Crystal record: PtNi6Al (P4/mmm)

PtNi6Al was modelled from PdNi6Al (P4/mmm) by replacing Pd by Pt.

Structure relaxed by PBEsol in the program Quantum ESPRESSO. Relaxed separately: the machine-learned potential PET-OMat-S.

Computing times, on virtual CPUs of a shared server
Method | k-points | One run
PBEsol (Quantum ESPRESSO) | 10×10×5 | 3 min on 8 CPUs
revTPSS (VASP) | 10×10×5 | not given
PET-OMat-S | n/a | 1.4 s on 1 CPU
One run is the wall time to compute the 8-atom cell from scratch, at fixed geometry with those k-points, plus any analysis of its bands, orbitals and charges, which differs between methods.

The density of states is a broadened average over interpolated bands, and can be 20% or more from the value at the Fermi level itself. The spins were started parallel, and another order may lie lower.

Formation energy (eV/atom): PBEsol gives −0.227, PET-OMat-S gives −0.237
Spin moment per atom (μB): PBEsol gives 0.27
Volume per atom (Å³): PBEsol gives 11.27, PET-OMat-S gives 11.68
Bulk modulus (GPa): PET-OMat-S gives 195
Density of states at E_F (states/eV per atom): PBEsol gives 1.40

It has no band gap in PBEsol, and the states at the Fermi level are mainly Ni d.

At 0 K, PET-OMat-S finds no imaginary vibration in a supercell of 32 atoms.

The crystal is tetragonal (P4/mmm). Its primitive cell in POSCAR format:
PtNi6Al
1.0
-3.561 0 0
0 -3.561 0
0 0 7.1083
Al Ni Pt
1 6 1
Direct
0 0 0
0.5 0.5 0
0.5 0.5 0.5
0.5 0 0.244
0.5 0 0.756
0 0.5 0.244
0 0.5 0.756
0 0 0.5